Cubic LiRuZn2 from first principles

LiRuZn2 was derived from ScRuGa2 (Fm-3m) by replacing Ga by Zn, then replacing Sc by Li.

Method
The geometry is from PBE (our DFT code, 420 eV cutoff) under symmetry constraints. Values from the machine-learned potential MACE-MPA-0 and PBEsol (VASP) follow a separate relaxation.

Computing times, on virtual CPUs of a shared Intel Xeon (Granite Rapids) server
Method | k-points | One run
PBE (our DFT code) | 11×11×11 | 15 s on 1 CPU
PBEsol (VASP) | 11×11×11 | not given
r2SCAN (GPAW) | 11×11×11 | not given
MACE-MPA-0 | n/a | under 1 s on 1 CPU
One run is the wall time to compute the 4-atom cell from scratch, at fixed geometry with those k-points, plus any analysis of its bands, orbitals and charges, which differs between methods.

The density of states is a broadened average over interpolated bands, and can be 20% or more from the value at the Fermi level itself. The Fermi velocity is from interpolated bands, which at times puts it 10 to 20% too low.

Structure
data_LiRuZn2
_symmetry_space_group_name_H-M 'Fm-3m'
_symmetry_Int_Tables_number 225
_cell_length_a 6.02
_cell_length_b 6.02
_cell_length_c 6.02
_cell_angle_alpha 90
_cell_angle_beta 90
_cell_angle_gamma 90
loop_
_atom_site_label
_atom_site_fract_x
_atom_site_fract_y
_atom_site_fract_z
Li1 0 0 0
Zn1 0.25 0.25 0.25
Ru1 0 0 0.5

Stability
At 0 K, PBE finds no imaginary vibration at the zone centre.

Properties
Property | PBE | MACE-MPA-0 | PBEsol
Formation energy (eV/atom) | −0.105 | −0.101 | −0.067
Volume per atom (Å³) | 13.64 | 13.81 | 13.07
Bulk modulus (GPa) | 108 | 91 | 124
Density of states at E_F (states/eV per atom) | 0.47 | n/a | 0.45
Shear modulus (GPa) | 38 | 32 | 43
Highest phonon at Γ (cm⁻¹) | 388 | 340 | 412
Mean Fermi velocity (10⁵ m/s) | 5.0 | n/a | 5.2

It has no band gap in PBE, and the states at the Fermi level are mainly Ru d.